Relaxed structures: CuGaO2

In CuGaO2, every Cu atom was replaced by Ag, In or Au. Each began in the structure of CuGaO2, and the atoms and the lattice relaxed within its symmetry.

CuGaO2 (P4mm), unstable to distortion according to a learned potential, relaxed in rev-vdW-DF2 (VASP):
{"group": "P4mm", "cell": {"a": 3.943, "c": 3.251}, "sites": [["Cu", "1b", 0.5, 0.5, 0.9041], ["Ga", "1a", 0, 0, 0.1126], ["O", "2c", 0, 0.5, 0.9916]]}

AgGaO2 (P4/mmm), unstable to distortion according to a learned potential, relaxed in rev-vdW-DF2 (VASP):
{"group": "P4/mmm", "cell": {"a": 3.799, "c": 3.576}, "sites": [["Ag", "1d", 0.5, 0.5, 0.5], ["Ga", "1a", 0, 0, 0], ["O", "2f", 0, 0.5, 0]]}

InGaO2 (P4mm), unstable to distortion according to a learned potential, relaxed in rev-vdW-DF2 (VASP):
{"group": "P4mm", "cell": {"a": 3.72, "c": 4.71}, "sites": [["Ga", "1a", 0, 0, 0.1697], ["In", "1b", 0.5, 0.5, 0.7519], ["O", "2c", 0, 0.5, 0.0392]]}

AuGaO2 (P4mm), unstable to distortion according to a learned potential, relaxed in rev-vdW-DF2 (VASP):
{"group": "P4mm", "cell": {"a": 4.246, "c": 3.227}, "sites": [["Au", "1b", 0.5, 0.5, 0.9052], ["Ga", "1a", 0, 0, 0.0852], ["O", "2c", 0, 0.5, 0.0048]]}
